Relaxed structures: CrSeBr

One point defect at a time was put into CrSeBr: Cr vacancy; Se vacancy. The perfect cell has 27 atoms. Its lattice was held, and the atoms relaxed.

CrSeBr (P3m1), spin-polarized, relaxed in r2SCAN+rVV10:
{"group": "P3m1", "cell": {"a": 3.606, "c": 6.159}, "sites": [["Br", "1b", "1/3", "2/3", 0.743], ["Cr", "1a", 0, 0, 0], ["Se", "1c", "2/3", "1/3", 0.2174]]}

A neutral Cr vacancy in CrSeBr (P3m1), 27-atom cell, spin-polarized, relaxed in r2SCAN+rVV10 (doubtful):
{"group": "R3m", "cell": {"a": 10.817, "c": 18.478}, "sites": [["Br", "9b", 0.1042, 0.5521, 0.5822], ["Br", "9b", 0.1104, 0.5552, 0.2467], ["Br", "9b", 0.111, 0.5555, 0.9163], ["Cr", "3a", 0, 0, 0.3342], ["Cr", "3a", 0, 0, 0.6651], ["Cr", "18c", 0.0046, 0.3372, 0.6667], ["Se", "9b", 0.2178, 0.4355, 0.7377], ["Se", "9b", 0.2212, 0.4424, 0.073], ["Se", "9b", 0.2216, 0.1108, 0.7379]]}

A neutral Cr vacancy in CrSeBr (P3m1), 27-atom cell, spin-polarized, relaxed in rVV10:
{"group": "R3m", "cell": {"a": 10.955, "c": 18.301}, "sites": [["Br", "9b", 0.1025, 0.5513, 0.5793], ["Br", "9b", 0.1101, 0.5551, 0.2448], ["Br", "9b", 0.1109, 0.5555, 0.915], ["Cr", "3a", 0, 0, 0.3345], ["Cr", "3a", 0, 0, 0.6656], ["Cr", "18c", 0.0073, 0.3393, 0.6678], ["Se", "9b", 0.2184, 0.4368, 0.7389], ["Se", "9b", 0.2208, 0.4416, 0.0746], ["Se", "9b", 0.2221, 0.111, 0.7386]]}

A neutral Se vacancy in CrSeBr (P3m1), 27-atom cell, spin-polarized, relaxed in r2SCAN+rVV10:
{"group": "R3m", "cell": {"a": 10.817, "c": 18.478}, "sites": [["Br", "9b", 0.2142, 0.1071, 0.1328], ["Br", "9b", 0.2192, 0.1096, 0.8058], ["Br", "9b", 0.2216, 0.1108, 0.4708], ["Cr", "9b", 0.0999, 0.5499, 0.552], ["Cr", "9b", 0.111, 0.222, 0.2223], ["Cr", "9b", 0.111, 0.222, 0.5571], ["Se", "3a", 0, 0, 0.2947], ["Se", "3a", 0, 0, 0.6294], ["Se", "18c", 0, 0.3341, 0.6287]]}

A neutral Se vacancy in CrSeBr (P3m1), 27-atom cell, spin-polarized, relaxed in rVV10:
{"group": "R3m", "cell": {"a": 10.955, "c": 18.301}, "sites": [["Br", "9b", 0.2142, 0.1071, 0.1307], ["Br", "9b", 0.2187, 0.1094, 0.8041], ["Br", "9b", 0.2215, 0.1107, 0.4692], ["Cr", "9b", 0.0993, 0.5497, 0.5519], ["Cr", "9b", 0.111, 0.2221, 0.223], ["Cr", "9b", 0.1111, 0.2221, 0.5578], ["Se", "3a", 0, 0, 0.2962], ["Se", "3a", 0, 0, 0.631], ["Se", "18c", 0.0004, 0.3349, 0.6301]]}
